Relaxed structures from a DFT study of Sb on Mo's site in MoSe2 (P63/mmc)

They can include metastable forms and reference structures, such as a clean host or a free molecule. Learned potentials proposed many of the starting structures, and made any amorphous part.

A periodic cell (Mo17SbSe36, charge +1, atomic moments summing to 1.7 μB), relaxed in r2SCAN+rVV10:
54
Lattice="9.916 0 0 4.958 8.5875 0 0 0 13.0926" pbc="T T T"
Se 4.969 0.937 1.545
Se 8.296 6.705 1.547
Se 11.557 6.707 1.547
Se 1.778 0.857 1.59
Se 8.158 0.89 1.602
Se 3.28 3.804 1.635
Se 6.616 3.818 1.626
Se 9.896 3.984 1.588
Se 4.96 6.677 1.624
Mo 3.427 1.859 3.27
Mo 6.498 1.881 3.27
Sb 9.961 1.944 3.271
Mo 4.952 4.765 3.27
Mo 8.222 4.897 3.269
Mo 11.587 4.905 3.269
Mo 6.69 7.536 3.27
Mo 13.148 7.547 3.27
Mo 9.928 7.646 3.27
Se 8.158 0.89 4.938
Se 3.28 3.804 4.904
Se 6.617 3.818 4.913
Se 4.96 6.676 4.917
Se 1.78 0.855 4.951
Se 4.971 0.936 4.995
Se 9.896 3.983 4.951
Se 8.297 6.704 4.992
Se 11.557 6.705 4.992
Se 3.304 1.906 8.16
Se 6.611 1.907 8.16
Se 9.916 1.907 8.157
Se 4.955 4.768 8.159
Se 8.261 4.768 8.161
Se 11.568 4.769 8.159
Se 6.608 7.632 8.163
Se 9.916 7.634 8.164
Se 13.222 7.634 8.16
Mo 1.655 0.957 9.816
Mo 4.961 0.959 9.816
Mo 8.268 0.958 9.816
Mo 3.307 3.819 9.816
Mo 6.612 3.819 9.816
Mo 9.918 3.819 9.815
Mo 4.96 6.68 9.816
Mo 8.265 6.682 9.816
Mo 11.574 6.682 9.816
Se 3.303 1.908 11.473
Se 6.611 1.907 11.472
Se 9.915 1.908 11.475
Se 4.955 4.769 11.473
Se 8.261 4.769 11.469
Se 11.567 4.771 11.472
Se 6.607 7.633 11.471
Se 9.917 7.633 11.467
Se 13.221 7.634 11.472

A periodic cell (Mo17SbSe36, charge -1), relaxed in r2SCAN+rVV10:
54
Lattice="9.916 0 0 4.958 8.5875 0 0 0 13.0926" pbc="T T T"
Se 1.791 0.822 1.556
Se 4.969 0.951 1.56
Se 3.286 3.807 1.625
Se 6.617 3.825 1.636
Se 9.873 4.01 1.56
Se 4.967 6.673 1.635
Se 8.301 6.706 1.587
Se 11.57 6.698 1.568
Se 8.221 0.929 1.66
Mo 3.392 1.878 3.272
Mo 6.519 1.885 3.272
Sb 10.139 2.038 3.274
Mo 4.951 4.761 3.273
Mo 8.244 4.873 3.273
Mo 11.582 4.859 3.273
Mo 6.682 7.56 3.272
Mo 9.933 7.649 3.272
Mo 13.167 7.566 3.273
Se 8.221 0.926 4.887
Se 3.286 3.808 4.92
Se 6.618 3.824 4.908
Se 4.967 6.672 4.912
Se 1.796 0.819 4.989
Se 4.97 0.95 4.985
Se 9.873 4.007 4.987
Se 8.301 6.706 4.958
Se 11.57 6.698 4.977
Se 3.315 1.913 8.161
Se 6.622 1.911 8.158
Se 9.925 1.914 8.158
Se 4.966 4.775 8.158
Se 8.27 4.775 8.161
Se 11.577 4.776 8.161
Se 6.617 7.636 8.162
Se 9.925 7.64 8.162
Se 13.231 7.641 8.157
Mo 1.665 0.962 9.818
Mo 4.972 0.964 9.819
Mo 8.276 0.963 9.819
Mo 3.317 3.825 9.819
Mo 6.621 3.823 9.819
Mo 9.927 3.826 9.819
Mo 4.967 6.686 9.819
Mo 8.274 6.687 9.819
Mo 11.583 6.689 9.818
Se 3.313 1.913 11.477
Se 6.622 1.911 11.48
Se 9.925 1.914 11.479
Se 4.966 4.775 11.48
Se 8.268 4.776 11.475
Se 11.579 4.777 11.476
Se 6.617 7.638 11.476
Se 9.926 7.638 11.476
Se 13.23 7.641 11.48

A periodic cell (Mo17SbSe36, charge -1, atomic moments summing to 1.6 μB), relaxed in r2SCAN+rVV10:
54
Lattice="9.916 0 0 4.958 8.5875 0 0 0 13.0926" pbc="T T T"
Se 1.785 0.846 1.548
Se 4.954 0.95 1.574
Se 8.132 0.876 1.56
Se 3.301 3.819 1.621
Se 6.623 3.82 1.628
Se 9.89 3.985 1.554
Se 4.964 6.696 1.633
Se 8.298 6.7 1.574
Se 11.556 6.684 1.573
Mo 3.375 1.902 3.269
Mo 6.513 1.893 3.269
Sb 9.98 1.951 3.271
Mo 4.96 4.774 3.27
Mo 11.591 4.841 3.27
Mo 8.249 4.873 3.269
Mo 6.699 7.569 3.27
Mo 9.923 7.638 3.27
Mo 13.148 7.558 3.271
Se 3.301 3.818 4.919
Se 6.623 3.819 4.91
Se 4.965 6.694 4.909
Se 1.788 0.844 4.992
Se 4.955 0.948 4.965
Se 8.131 0.875 4.98
Se 9.889 3.983 4.987
Se 8.299 6.698 4.966
Se 11.556 6.682 4.968
Se 3.304 1.908 8.159
Se 6.61 1.907 8.157
Se 9.914 1.908 8.155
Se 4.957 4.771 8.153
Se 8.261 4.77 8.159
Se 11.568 4.769 8.158
Se 6.607 7.63 8.159
Se 9.915 7.635 8.159
Se 13.221 7.633 8.156
Mo 1.654 0.956 9.815
Mo 4.96 0.959 9.817
Mo 8.266 0.957 9.816
Mo 3.309 3.82 9.816
Mo 6.61 3.819 9.815
Mo 9.918 3.819 9.816
Mo 4.959 6.679 9.817
Mo 8.265 6.682 9.816
Mo 11.572 6.681 9.815
Se 3.303 1.908 11.474
Se 6.611 1.907 11.475
Se 9.915 1.907 11.477
Se 4.957 4.769 11.478
Se 8.259 4.769 11.473
Se 11.569 4.77 11.473
Se 6.608 7.632 11.473
Se 9.916 7.632 11.473
Se 13.22 7.633 11.474

A periodic cell (Mo17SbSe36, charge -3), relaxed in r2SCAN+rVV10:
54
Lattice="9.916 0 0 4.958 8.5875 0 0 0 13.0926" pbc="T T T"
Se 8.084 0.837 1.471
Se 1.787 0.862 1.543
Se 4.967 0.934 1.566
Se 3.283 3.792 1.632
Se 6.622 3.807 1.635
Se 9.918 3.964 1.55
Se 4.964 6.671 1.641
Se 8.283 6.681 1.603
Se 11.567 6.688 1.578
Sb 9.844 1.846 3.274
Mo 3.393 1.856 3.273
Mo 6.529 1.872 3.269
Mo 4.945 4.745 3.273
Mo 8.266 4.827 3.272
Mo 11.575 4.848 3.273
Mo 6.668 7.582 3.274
Mo 9.929 7.634 3.273
Mo 13.167 7.564 3.277
Se 3.283 3.791 4.914
Se 6.625 3.804 4.905
Se 4.965 6.668 4.912
Se 8.284 6.679 4.944
Se 1.794 0.858 5.003
Se 4.973 0.932 4.978
Se 9.917 3.957 4.996
Se 11.566 6.681 4.97
Se 8.085 0.837 5.075
Se 4.958 4.76 8.146
Se 3.307 1.894 8.159
Se 6.611 1.894 8.157
Se 9.915 1.898 8.155
Se 8.261 4.756 8.159
Se 11.568 4.755 8.158
Se 6.605 7.613 8.157
Se 9.916 7.624 8.158
Se 13.225 7.623 8.154
Mo 1.655 0.94 9.817
Mo 4.962 0.949 9.824
Mo 8.268 0.944 9.819
Mo 3.313 3.807 9.819
Mo 6.606 3.805 9.817
Mo 9.917 3.808 9.823
Mo 4.958 6.662 9.822
Mo 8.264 6.668 9.82
Mo 11.577 6.668 9.816
Se 3.302 1.894 11.482
Se 6.616 1.895 11.485
Se 9.918 1.893 11.484
Se 4.962 4.755 11.493
Se 8.254 4.756 11.481
Se 11.571 4.759 11.48
Se 6.608 7.618 11.481
Se 9.919 7.618 11.481
Se 13.222 7.62 11.482

A periodic cell (Mo17SbSe36, charge -2, atomic moments summing to 0.7 μB), relaxed in r2SCAN+rVV10:
54
Lattice="9.916 0 0 4.958 8.5875 0 0 0 13.0926" pbc="T T T"
Se 8.111 0.85 1.524
Se 1.776 0.865 1.577
Se 4.974 0.93 1.561
Se 3.279 3.789 1.637
Se 6.615 3.809 1.63
Se 9.915 3.956 1.579
Se 4.964 6.66 1.634
Se 8.284 6.682 1.597
Se 11.566 6.691 1.571
Mo 3.405 1.847 3.273
Mo 6.521 1.879 3.271
Sb 9.854 1.86 3.273
Mo 4.941 4.742 3.273
Mo 8.25 4.832 3.272
Mo 11.573 4.863 3.273
Mo 6.664 7.566 3.274
Mo 9.931 7.634 3.273
Mo 13.169 7.551 3.275
Se 3.279 3.789 4.909
Se 6.616 3.808 4.912
Se 4.964 6.658 4.916
Se 8.285 6.681 4.949
Se 8.112 0.849 5.022
Se 1.78 0.862 4.97
Se 4.976 0.929 4.984
Se 9.915 3.95 4.968
Se 11.565 6.688 4.977
Se 3.306 1.894 8.159
Se 6.611 1.894 8.16
Se 9.916 1.896 8.158
Se 4.957 4.756 8.153
Se 8.262 4.756 8.16
Se 11.568 4.756 8.159
Se 6.607 7.616 8.159
Se 9.916 7.621 8.161
Se 13.224 7.62 8.158
Mo 1.656 0.942 9.818
Mo 4.961 0.945 9.821
Mo 8.267 0.944 9.819
Mo 3.309 3.806 9.819
Mo 6.61 3.806 9.819
Mo 9.918 3.808 9.821
Mo 4.96 6.664 9.82
Mo 8.265 6.668 9.819
Mo 11.574 6.668 9.818
Se 3.303 1.893 11.481
Se 6.613 1.895 11.481
Se 9.917 1.894 11.482
Se 4.957 4.755 11.486
Se 8.259 4.756 11.479
Se 11.57 4.758 11.48
Se 6.609 7.619 11.48
Se 9.917 7.619 11.479
Se 13.222 7.62 11.479

A periodic cell (Mo17SbSe36, atomic moments summing to 0.9 μB), relaxed in r2SCAN+rVV10:
54
Lattice="9.916 0 0 4.958 8.5875 0 0 0 13.0926" pbc="T T T"
Se 1.774 0.833 1.571
Se 4.948 0.947 1.567
Se 8.173 0.9 1.631
Se 3.302 3.819 1.62
Se 6.619 3.817 1.627
Se 9.873 3.987 1.574
Se 4.959 6.688 1.629
Se 8.299 6.703 1.556
Se 11.552 6.68 1.569
Mo 3.379 1.902 3.27
Mo 6.502 1.885 3.27
Sb 10.06 1.996 3.27
Mo 4.963 4.773 3.27
Mo 11.596 4.842 3.27
Mo 8.23 4.895 3.27
Mo 6.701 7.543 3.27
Mo 9.912 7.634 3.27
Mo 13.143 7.552 3.27
Se 8.174 0.899 4.909
Se 3.302 3.818 4.92
Se 6.619 3.816 4.912
Se 4.96 6.687 4.912
Se 1.776 0.831 4.968
Se 4.948 0.946 4.972
Se 9.873 3.984 4.966
Se 8.299 6.702 4.984
Se 11.552 6.68 4.971
Se 3.302 1.907 8.159
Se 6.609 1.905 8.157
Se 9.913 1.906 8.156
Se 4.955 4.769 8.157
Se 8.26 4.768 8.16
Se 11.566 4.768 8.159
Se 6.606 7.63 8.161
Se 9.914 7.633 8.161
Se 13.219 7.633 8.157
Mo 1.653 0.956 9.816
Mo 4.959 0.958 9.816
Mo 8.264 0.956 9.816
Mo 3.306 3.818 9.816
Mo 6.61 3.817 9.815
Mo 9.916 3.818 9.816
Mo 4.957 6.68 9.816
Mo 8.264 6.681 9.816
Mo 11.571 6.681 9.816
Se 3.301 1.907 11.473
Se 6.609 1.906 11.474
Se 9.912 1.907 11.475
Se 4.955 4.769 11.475
Se 8.258 4.768 11.47
Se 11.566 4.769 11.472
Se 6.606 7.632 11.472
Se 9.915 7.632 11.47
Se 13.218 7.633 11.474

A periodic cell (Mo17SbSe36, atomic moments summing to 2.5 μB), relaxed in r2SCAN+rVV10:
54
Lattice="9.916 0 0 4.958 8.5875 0 0 0 13.0926" pbc="T T T"
Se 1.793 0.856 1.557
Se 4.969 0.94 1.555
Se 8.13 0.875 1.55
Se 3.28 3.805 1.636
Se 6.621 3.818 1.629
Se 9.904 3.997 1.558
Se 4.962 6.683 1.628
Se 8.293 6.703 1.56
Se 11.559 6.707 1.559
Mo 3.413 1.861 3.27
Mo 6.512 1.883 3.269
Sb 9.936 1.929 3.27
Mo 4.953 4.766 3.27
Mo 8.235 4.885 3.27
Mo 11.58 4.892 3.27
Mo 6.686 7.551 3.27
Mo 9.93 7.649 3.27
Mo 13.155 7.559 3.271
Se 3.28 3.805 4.905
Se 6.622 3.817 4.91
Se 4.962 6.682 4.913
Se 1.795 0.855 4.983
Se 4.972 0.938 4.984
Se 8.13 0.874 4.99
Se 9.904 3.995 4.983
Se 8.294 6.701 4.98
Se 11.558 6.704 4.982
Se 3.305 1.908 8.16
Se 6.611 1.909 8.16
Se 9.916 1.908 8.156
Se 4.956 4.77 8.155
Se 8.261 4.77 8.16
Se 11.569 4.77 8.159
Se 6.607 7.631 8.161
Se 9.915 7.635 8.162
Se 13.223 7.634 8.159
Mo 1.655 0.957 9.816
Mo 4.962 0.959 9.817
Mo 8.268 0.958 9.816
Mo 3.309 3.82 9.816
Mo 6.611 3.82 9.815
Mo 9.919 3.819 9.816
Mo 4.96 6.679 9.816
Mo 8.265 6.682 9.816
Mo 11.573 6.682 9.815
Se 3.304 1.908 11.473
Se 6.612 1.909 11.473
Se 9.916 1.908 11.476
Se 4.957 4.769 11.476
Se 8.26 4.769 11.47
Se 11.569 4.771 11.471
Se 6.608 7.631 11.472
Se 9.917 7.632 11.47
Se 13.222 7.633 11.472

A periodic cell (Mo17SbSe36, charge -1), relaxed in r2SCAN+rVV10:
54
Lattice="9.916 0 0 4.958 8.5875 0 0 0 13.0926" pbc="T T T"
Se 1.769 0.852 1.587
Se 4.967 0.946 1.553
Se 8.178 0.898 1.627
Se 3.283 3.806 1.628
Se 6.61 3.826 1.628
Se 9.891 3.986 1.577
Se 4.963 6.67 1.629
Se 8.293 6.699 1.585
Se 11.56 6.697 1.561
Mo 3.4 1.871 3.269
Mo 6.508 1.891 3.269
Sb 9.996 1.98 3.268
Mo 4.946 4.762 3.27
Mo 8.241 4.862 3.27
Mo 11.578 4.869 3.27
Mo 6.675 7.565 3.269
Mo 9.927 7.646 3.269
Mo 13.157 7.552 3.27
Se 8.179 0.897 4.91
Se 3.282 3.806 4.911
Se 6.611 3.825 4.91
Se 4.963 6.67 4.912
Se 1.772 0.85 4.952
Se 4.967 0.946 4.985
Se 9.891 3.981 4.962
Se 8.293 6.699 4.954
Se 11.56 6.697 4.979
Se 3.304 1.906 8.157
Se 6.611 1.905 8.156
Se 9.915 1.907 8.156
Se 4.955 4.768 8.155
Se 8.261 4.769 8.158
Se 11.567 4.769 8.158
Se 6.607 7.63 8.159
Se 9.915 7.633 8.16
Se 13.221 7.633 8.156
Mo 1.654 0.955 9.816
Mo 4.96 0.958 9.816
Mo 8.266 0.956 9.816
Mo 3.306 3.818 9.816
Mo 6.611 3.818 9.816
Mo 9.917 3.82 9.817
Mo 4.958 6.68 9.816
Mo 8.264 6.681 9.816
Mo 11.572 6.681 9.816
Se 3.302 1.906 11.476
Se 6.611 1.906 11.477
Se 9.915 1.907 11.477
Se 4.955 4.769 11.477
Se 8.259 4.769 11.473
Se 11.568 4.77 11.475
Se 6.607 7.632 11.475
Se 9.916 7.633 11.473
Se 13.22 7.634 11.476

A periodic cell (Mo37SbSe76, charge +1, atomic moments summing to 1.7 μB), relaxed in r2SCAN+rVV10:
114
Lattice="-11.5687 -8.5875 0 -13.2214 5.725 0 -6.6107 0 -13.0926" pbc="T T T"
Se -16.402 -7.74 -11.48
Se -24.776 -4.782 -11.481
Se -21.476 -4.782 -11.46
Se -14.901 -4.787 -11.459
Se -18.185 -4.555 -11.493
Se -9.991 -1.974 -11.503
Se -26.388 -1.949 -11.514
Se -23.134 -1.913 -11.484
Se -13.244 -1.929 -11.482
Se -19.857 -1.819 -11.51
Se -16.519 -1.821 -11.511
Se -8.411 0.841 -11.483
Se -24.823 0.924 -11.489
Se -11.636 0.919 -11.515
Se -21.516 0.964 -11.485
Se -18.188 0.975 -11.479
Se -14.869 0.954 -11.49
Se -19.846 3.802 -11.465
Se -16.479 3.762 -11.507
Sb -18.191 -6.665 -9.82
Mo -14.745 -6.732 -9.819
Mo -26.431 -3.838 -9.819
Mo -23.137 -3.815 -9.82
Mo -13.234 -3.835 -9.819
Mo -19.878 -3.66 -9.82
Mo -16.497 -3.661 -9.819
Mo -8.363 -1.075 -9.82
Mo -24.79 -0.979 -9.82
Mo -11.602 -0.971 -9.82
Mo -21.499 -0.929 -9.82
Mo -18.187 -0.925 -9.82
Mo -14.879 -0.936 -9.819
Mo -23.191 1.877 -9.82
Mo -19.855 1.904 -9.82
Mo -16.505 1.896 -9.82
Mo -13.228 1.892 -9.82
Mo -10.059 1.861 -9.82
Mo -18.107 4.651 -9.82
Se -16.403 -7.74 -8.159
Se -21.476 -4.782 -8.18
Se -14.901 -4.787 -8.18
Se -23.134 -1.913 -8.155
Se -13.244 -1.928 -8.157
Se -8.411 0.841 -8.157
Se -21.516 0.964 -8.155
Se -18.188 0.975 -8.16
Se -19.847 3.802 -8.175
Se -13.207 3.806 -8.158
Se -11.601 -4.801 -8.15
Se -18.185 -4.556 -8.147
Se -9.99 -1.974 -8.137
Se -26.388 -1.949 -8.125
Se -19.858 -1.819 -8.13
Se -16.519 -1.821 -8.128
Se -11.636 0.918 -8.125
Se -14.869 0.954 -8.149
Se -16.479 3.762 -8.132
Se -18.177 -6.678 -4.94
Se -14.869 -6.679 -4.932
Se -11.567 -6.679 -4.924
Se -23.137 -3.814 -4.929
Se -19.832 -3.813 -4.934
Se -16.522 -3.814 -4.935
Se -13.219 -3.817 -4.93
Se -9.916 -3.818 -4.929
Se -21.486 -0.953 -4.928
Se -18.178 -0.953 -4.931
Se -14.871 -0.952 -4.931
Se -11.569 -0.954 -4.931
Se -8.264 -0.956 -4.937
Se -4.955 -0.956 -4.935
Se -19.833 1.907 -4.933
Se -16.526 1.908 -4.931
Se -13.221 1.912 -4.929
Se -9.917 1.91 -4.935
Se -14.871 4.772 -4.927
Mo -13.22 -7.633 -3.268
Mo -21.483 -4.77 -3.274
Mo -18.177 -4.77 -3.279
Mo -14.873 -4.77 -3.273
Mo -11.568 -4.77 -3.267
Mo -8.263 -4.77 -3.27
Mo -23.136 -1.908 -3.266
Mo -19.831 -1.907 -3.273
Mo -16.525 -1.907 -3.274
Mo -13.22 -1.908 -3.272
Mo -9.915 -1.907 -3.274
Mo -6.61 -1.908 -3.277
Mo -18.179 0.955 -3.273
Mo -14.873 0.955 -3.272
Mo -11.568 0.955 -3.274
Mo -8.262 0.955 -3.28
Mo -4.957 0.954 -3.278
Mo -16.526 3.817 -3.272
Mo -13.22 3.817 -3.269
Se -14.877 -6.679 -1.614
Se -11.568 -6.678 -1.606
Se -23.133 -3.818 -1.61
Se -19.829 -3.818 -1.618
Se -16.527 -3.817 -1.616
Se -13.223 -3.815 -1.612
Se -9.913 -3.813 -1.611
Se -6.61 -3.814 -1.614
Se -21.481 -0.953 -1.61
Se -18.177 -0.953 -1.615
Se -14.874 -0.953 -1.614
Se -11.567 -0.952 -1.615
Se -8.26 -0.951 -1.619
Se -4.959 -0.953 -1.618
Se -16.527 1.908 -1.614
Se -13.22 1.908 -1.612
Se -9.913 1.908 -1.618
Se -6.61 1.91 -1.622
Se -14.875 4.77 -1.61

A periodic cell (Mo37SbSe76, charge -1), relaxed in r2SCAN+rVV10:
114
Lattice="-11.5687 -8.5875 0 -13.2214 5.725 0 -6.6107 0 -13.0926" pbc="T T T"
Se -16.363 -7.773 -11.505
Se -24.765 -4.788 -11.478
Se -21.478 -4.778 -11.457
Se -14.889 -4.784 -11.469
Se -18.221 -4.561 -11.504
Se -9.984 -1.951 -11.501
Se -26.384 -1.938 -11.497
Se -23.12 -1.907 -11.481
Se -16.527 -1.853 -11.498
Se -13.247 -1.932 -11.479
Se -19.858 -1.809 -11.5
Se -24.813 0.93 -11.483
Se -14.871 0.937 -11.493
Se -11.633 0.92 -11.502
Se -21.509 0.988 -11.483
Se -18.183 0.979 -11.478
Se -19.841 3.829 -11.457
Se -16.456 3.753 -11.501
Se -8.373 0.891 -11.442
Mo -14.76 -6.704 -9.819
Sb -18.023 -6.59 -9.819
Mo -26.411 -3.842 -9.82
Mo -23.127 -3.817 -9.82
Mo -13.236 -3.837 -9.819
Mo -19.887 -3.667 -9.819
Mo -16.49 -3.713 -9.819
Mo -24.772 -0.977 -9.82
Mo -11.606 -0.976 -9.82
Mo -8.362 -1.042 -9.819
Mo -21.494 -0.902 -9.82
Mo -18.187 -0.917 -9.82
Mo -14.885 -0.945 -9.819
Mo -23.185 1.898 -9.82
Mo -19.846 1.921 -9.82
Mo -16.495 1.886 -9.82
Mo -13.242 1.88 -9.82
Mo -10.039 1.873 -9.82
Mo -18.08 4.651 -9.819
Se -21.478 -4.778 -8.182
Se -14.889 -4.784 -8.169
Se -11.591 -4.795 -8.156
Se -23.12 -1.907 -8.158
Se -13.247 -1.932 -8.16
Se -8.373 0.891 -8.197
Se -21.509 0.988 -8.156
Se -18.183 0.979 -8.161
Se -19.84 3.828 -8.182
Se -13.197 3.799 -8.161
Se -16.363 -7.773 -8.134
Se -18.221 -4.56 -8.134
Se -9.984 -1.951 -8.138
Se -26.384 -1.938 -8.142
Se -16.527 -1.853 -8.141
Se -19.858 -1.809 -8.139
Se -14.872 0.937 -8.146
Se -11.633 0.92 -8.137
Se -16.456 3.753 -8.138
Se -18.176 -6.678 -4.942
Se -14.868 -6.678 -4.931
Se -11.567 -6.678 -4.925
Se -23.138 -3.814 -4.931
Se -19.833 -3.813 -4.937
Se -16.522 -3.815 -4.935
Se -13.219 -3.817 -4.93
Se -9.917 -3.818 -4.93
Se -21.487 -0.953 -4.93
Se -18.178 -0.953 -4.934
Se -14.871 -0.953 -4.932
Se -11.569 -0.954 -4.934
Se -8.264 -0.955 -4.941
Se -4.954 -0.956 -4.936
Se -19.832 1.908 -4.935
Se -16.526 1.909 -4.932
Se -13.222 1.912 -4.932
Se -9.917 1.909 -4.94
Se -14.872 4.773 -4.929
Mo -13.22 -7.633 -3.266
Mo -21.483 -4.771 -3.276
Mo -18.178 -4.769 -3.279
Mo -14.873 -4.77 -3.271
Mo -11.568 -4.77 -3.266
Mo -8.262 -4.77 -3.271
Mo -23.136 -1.908 -3.266
Mo -19.831 -1.907 -3.273
Mo -16.525 -1.908 -3.274
Mo -13.22 -1.907 -3.271
Mo -9.915 -1.907 -3.275
Mo -6.61 -1.908 -3.277
Mo -18.179 0.955 -3.273
Mo -14.873 0.955 -3.272
Mo -11.568 0.955 -3.275
Mo -8.262 0.955 -3.282
Mo -4.956 0.955 -3.277
Mo -16.525 3.817 -3.272
Mo -13.221 3.818 -3.269
Se -14.876 -6.679 -1.609
Se -11.567 -6.679 -1.604
Se -23.133 -3.82 -1.61
Se -19.83 -3.818 -1.616
Se -16.528 -3.817 -1.614
Se -13.223 -3.814 -1.609
Se -9.913 -3.813 -1.61
Se -6.609 -3.814 -1.613
Se -21.481 -0.952 -1.61
Se -18.178 -0.953 -1.614
Se -14.874 -0.953 -1.613
Se -11.566 -0.952 -1.614
Se -8.261 -0.951 -1.619
Se -4.959 -0.953 -1.616
Se -16.527 1.908 -1.613
Se -13.219 1.908 -1.611
Se -9.913 1.907 -1.619
Se -6.611 1.909 -1.621
Se -14.874 4.771 -1.607

A periodic cell (Mo37SbSe76, charge -2, atomic moments summing to 0.7 μB), relaxed in r2SCAN+rVV10:
114
Lattice="-11.5687 -8.5875 0 -13.2214 5.725 0 -6.6107 0 -13.0926" pbc="T T T"
Se -16.362 -7.718 -11.512
Se -24.761 -4.782 -11.479
Se -21.466 -4.778 -11.461
Se -14.89 -4.784 -11.457
Se -18.173 -4.583 -11.512
Se -9.975 -1.953 -11.494
Se -26.37 -1.94 -11.497
Se -23.107 -1.91 -11.479
Se -13.247 -1.924 -11.48
Se -19.837 -1.838 -11.497
Se -16.519 -1.839 -11.498
Se -8.444 0.847 -11.538
Se -24.807 0.931 -11.48
Se -11.629 0.926 -11.496
Se -21.497 0.978 -11.48
Se -18.184 0.984 -11.478
Se -14.874 0.959 -11.49
Se -19.832 3.836 -11.46
Se -16.474 3.783 -11.497
Sb -18.228 -6.705 -9.82
Mo -14.75 -6.714 -9.819
Mo -26.407 -3.836 -9.819
Mo -23.117 -3.82 -9.82
Mo -13.231 -3.83 -9.819
Mo -19.866 -3.703 -9.82
Mo -16.492 -3.696 -9.819
Mo -24.759 -0.979 -9.819
Mo -11.604 -0.976 -9.82
Mo -8.348 -1.047 -9.82
Mo -21.476 -0.916 -9.819
Mo -18.176 -0.915 -9.82
Mo -14.881 -0.926 -9.82
Mo -23.176 1.894 -9.819
Mo -19.839 1.927 -9.82
Mo -16.504 1.905 -9.82
Mo -13.238 1.892 -9.82
Mo -10.032 1.883 -9.82
Mo -18.1 4.687 -9.82
Se -21.466 -4.777 -8.178
Se -14.889 -4.784 -8.182
Se -11.585 -4.794 -8.158
Se -23.106 -1.91 -8.16
Se -13.247 -1.924 -8.159
Se -21.497 0.978 -8.159
Se -18.184 0.984 -8.161
Se -19.832 3.836 -8.179
Se -13.192 3.806 -8.16
Se -16.362 -7.718 -8.128
Se -18.173 -4.583 -8.128
Se -9.975 -1.953 -8.145
Se -26.37 -1.94 -8.141
Se -19.837 -1.838 -8.143
Se -16.519 -1.838 -8.141
Se -8.444 0.847 -8.101
Se -11.629 0.926 -8.143
Se -14.874 0.958 -8.149
Se -16.474 3.783 -8.142
Se -18.178 -6.679 -4.942
Se -14.871 -6.679 -4.936
Se -11.567 -6.678 -4.927
Se -23.138 -3.814 -4.933
Se -19.835 -3.815 -4.936
Se -16.525 -3.815 -4.938
Se -13.219 -3.817 -4.933
Se -9.917 -3.818 -4.93
Se -21.486 -0.954 -4.93
Se -18.18 -0.953 -4.934
Se -14.872 -0.954 -4.932
Se -11.568 -0.956 -4.935
Se -8.263 -0.957 -4.936
Se -4.957 -0.955 -4.937
Se -19.833 1.907 -4.935
Se -16.527 1.909 -4.933
Se -13.222 1.91 -4.933
Se -9.917 1.911 -4.937
Se -14.873 4.772 -4.932
Mo -13.221 -7.633 -3.269
Mo -21.486 -4.769 -3.272
Mo -18.178 -4.769 -3.279
Mo -14.874 -4.77 -3.274
Mo -11.568 -4.77 -3.267
Mo -8.262 -4.771 -3.271
Mo -23.136 -1.908 -3.267
Mo -19.832 -1.908 -3.272
Mo -16.526 -1.909 -3.275
Mo -13.22 -1.909 -3.271
Mo -9.915 -1.908 -3.273
Mo -6.609 -1.909 -3.274
Mo -18.18 0.955 -3.273
Mo -14.873 0.956 -3.272
Mo -11.568 0.954 -3.276
Mo -8.263 0.954 -3.28
Mo -4.957 0.954 -3.278
Mo -16.526 3.817 -3.273
Mo -13.22 3.817 -3.272
Se -14.877 -6.678 -1.613
Se -11.569 -6.679 -1.604
Se -23.137 -3.817 -1.608
Se -19.83 -3.818 -1.614
Se -16.527 -3.817 -1.613
Se -13.223 -3.816 -1.609
Se -9.915 -3.815 -1.609
Se -6.61 -3.816 -1.61
Se -21.482 -0.954 -1.607
Se -18.177 -0.954 -1.613
Se -14.874 -0.953 -1.613
Se -11.567 -0.952 -1.612
Se -8.261 -0.952 -1.616
Se -4.958 -0.953 -1.613
Se -16.526 1.909 -1.613
Se -13.22 1.908 -1.611
Se -9.914 1.907 -1.616
Se -6.611 1.91 -1.62
Se -14.874 4.77 -1.61
